Relaxed structures: PdSe2

In PdSe2, one Pd atom in 8 was replaced by Mn, Ag or In. All runs used one cell of 24 atoms, in which the atoms and the lattice relaxed.

PdSe2 (Pbca), relaxed in PBEsol (our DFT code):
{"group": "Pbca", "cell": {"a": 6.139, "b": 6.14, "c": 6.14}, "sites": [["Pd", "4a", 0, 0, 0], ["Se", "8c", 0.1175, 0.6175, 0.1175]]}

PdSe2 (Pbca), relaxed in vdW-DF2 (VASP):
{"group": "Pbca", "cell": {"a": 6.52, "b": 6.525, "c": 6.521}, "sites": [["Pd", "4a", 0, 0, 0], ["Se", "8c", 0.1098, 0.6097, 0.1098]]}

Mn substituting for Pd in PdSe2 (Pbca), 1 in 8, relaxed in PBEsol (our DFT code):
{"group": "R-3", "cell": {"a": 8.615, "c": 21.094}, "sites": [["Mn", "3a", 0, 0, 0], ["Pd", "3b", 0, 0, 0.5], ["Pd", "9d", 0, 0.5, 0.5], ["Pd", "9e", 0, 0.5, 0], ["Se", "6c", 0, 0, 0.1919], ["Se", "6c", 0, 0, 0.3082], ["Se", "18f", 0.0058, 0.2546, 0.5634], ["Se", "18f", 0.0126, 0.2386, 0.06]]}

Mn substituting for Pd in PdSe2 (Pbca), 1 in 8, relaxed in vdW-DF2 (VASP) (doubtful: a missing or small moment may come from starting with too little spin, or none):
{"group": "R-3", "cell": {"a": 9.136, "c": 22.359}, "sites": [["Mn", "3a", 0, 0, 0], ["Pd", "3b", 0, 0, 0.5], ["Pd", "9d", 0, 0.5, 0.5], ["Pd", "9e", 0, 0.5, 0], ["Se", "6c", 0, 0, 0.1951], ["Se", "6c", 0, 0, 0.3066], ["Se", "18f", 0.0115, 0.2587, 0.5643], ["Se", "18f", 0.0202, 0.2407, 0.0603]]}

Mn substituting for Pd in PdSe2 (Pbca), 1 in 8, relaxed in r2SCAN (our DFT code) (doubtful: a missing or small moment may come from starting with too little spin, or none):
{"group": "R-3", "cell": {"a": 8.736, "c": 21.354}, "sites": [["Mn", "3a", 0, 0, 0], ["Pd", "3b", 0, 0, 0.5], ["Pd", "9d", 0, 0.5, 0.5], ["Pd", "9e", 0, 0.5, 0], ["Se", "6c", 0, 0, 0.1945], ["Se", "6c", 0, 0, 0.3065], ["Se", "18f", 0.0113, 0.753, 0.5643], ["Se", "18f", 0.0193, 0.7776, 0.0607]]}

Ag substituting for Pd in PdSe2 (Pbca), 1 in 8, relaxed in PBEsol (our DFT code):
24
Lattice="-6.1868 0.0037 -6.1851 6.1834 -0.0001 -6.1817 6.1869 -6.1856 0.0034" pbc="T T T"
Se 2.365 -2.365 -9.999
Se 6.929 -5.44 -9.875
Se 3.788 -3.787 -8.576
Se -0.712 -0.678 -8.568
Se 6.865 -3.799 -6.89
Se 0.743 -3.693 -6.927
Se -3.698 -0.742 -6.927
Se 2.383 -0.708 -6.863
Pd 3.092 -3.091 -6.182
Pd -0.002 0.002 -6.183
Se 3.8 -5.474 -5.5
Se -0.681 -2.383 -5.473
Se 9.881 -5.44 -5.436
Se 5.441 -2.489 -5.436
Se 6.895 -5.504 -3.796
Se 2.396 -2.395 -3.787
Pd 0 -3.091 -3.091
Pd 6.185 -3.093 -3.089
Pd -3.093 0.002 -3.093
Pd 3.092 0 -3.091
Se -0.746 -0.742 -2.489
Se 3.818 -3.817 -2.365
Pd 3.093 -3.093 0.002
Ag 0 0 0

Ag substituting for Pd in PdSe2 (Pbca), 1 in 8, relaxed in vdW-DF2 (VASP):
24
Lattice="-6.5411 -0.0405 -6.5401 6.5809 0.0004 -6.5799 6.5404 -6.5433 -0.04" pbc="T T T"
Se 2.575 -2.576 -10.585
Se 7.341 -5.797 -10.485
Se 4.001 -4.002 -9.159
Se -0.683 -0.717 -9.117
Se 7.258 -4.005 -7.302
Se 0.785 -3.907 -7.341
Se -3.866 -0.801 -7.325
Se 2.577 -0.722 -7.257
Pd 3.29 -3.292 -6.58
Pd 0.02 -0.02 -6.56
Se 4.003 -5.861 -5.903
Se -0.677 -2.578 -5.858
Se 10.446 -5.782 -5.835
Se 5.795 -2.677 -5.819
Se 7.263 -5.867 -4.043
Se 2.579 -2.582 -4.001
Pd 0 -3.292 -3.29
Pd 6.561 -3.271 -3.31
Pd -3.271 -0.02 -3.27
Pd 3.29 0 -3.29
Se -0.761 -0.786 -2.675
Se 4.006 -4.007 -2.575
Pd 3.27 -3.272 -0.02
Ag 0 0 0

Ag substituting for Pd in PdSe2 (Pbca), 1 in 8, relaxed in r2SCAN (our DFT code):
{"group": "R-3", "cell": {"a": 8.896, "c": 21.611}, "sites": [["Ag", "3a", 0, 0, 0], ["Pd", "3b", 0, 0, 0.5], ["Pd", "9d", 0, 0.5, 0.5], ["Pd", "9e", 0, 0.5, 0], ["Se", "6c", 0, 0, 0.194], ["Se", "6c", 0, 0, 0.304], ["Se", "18f", 0.0184, 0.7465, 0.0677], ["Se", "18f", 0.0219, 0.7637, 0.5654]]}

In substituting for Pd in PdSe2 (Pbca), 1 in 8, relaxed in PBEsol (our DFT code):
24
Lattice="-6.2032 -0.0244 -6.2056 6.2275 -0.0001 -6.2299 6.2032 -6.2048 -0.0244" pbc="T T T"
Se 2.408 -2.409 -10.051
Se 6.986 -5.464 -9.909
Se 3.825 -3.826 -8.634
Se -0.71 -0.733 -8.607
Se 6.936 -3.828 -6.964
Se 0.765 -3.678 -6.988
Se -3.653 -0.783 -6.971
Se 2.4 -0.734 -6.939
Pd 3.114 -3.115 -6.23
Pd 0.012 -0.012 -6.218
Se 3.827 -5.495 -5.521
Se 9.88 -5.447 -5.489
Se 5.463 -2.551 -5.472
Se -0.709 -2.401 -5.496
Se 6.937 -5.496 -3.853
Se 2.402 -2.403 -3.826
Pd 0 -3.115 -3.115
Pd 6.215 -3.102 -3.127
Pd -3.102 -0.012 -3.103
Pd 3.114 0 -3.115
Se -0.758 -0.765 -2.551
Se 3.819 -3.82 -2.409
Pd 3.102 -3.102 -0.012
In 0 0 0

In substituting for Pd in PdSe2 (Pbca), 1 in 8, relaxed in r2SCAN (our DFT code):
24
Lattice="-6.2939 -0.0348 -6.2809 6.3295 -0.0017 -6.3164 6.295 -6.2843 -0.0361" pbc="T T T"
Se 2.483 -2.484 -10.154
Se 7.062 -5.574 -10.034
Se 3.851 -3.851 -8.786
Se -0.682 -0.725 -8.752
Se 7.022 -3.848 -7.036
Se 0.748 -3.719 -7.045
Se -3.693 -0.765 -7.025
Se 2.482 -0.718 -7.011
Pd 3.165 -3.16 -6.317
Pd 0.018 -0.018 -6.299
Se 3.849 -5.602 -5.623
Se 10.023 -5.556 -5.608
Se 5.583 -2.601 -5.589
Se -0.691 -2.473 -5.597
Se 7.012 -5.595 -3.882
Se 2.48 -2.47 -3.848
Pd 0.001 -3.16 -3.158
Pd 6.312 -3.143 -3.176
Pd 3.165 -0.001 -3.158
Pd -3.147 -0.017 -3.14
Se -0.731 -0.747 -2.599
Se 3.847 -3.837 -2.479
Pd 3.148 -3.142 -0.018
In 0 0 0
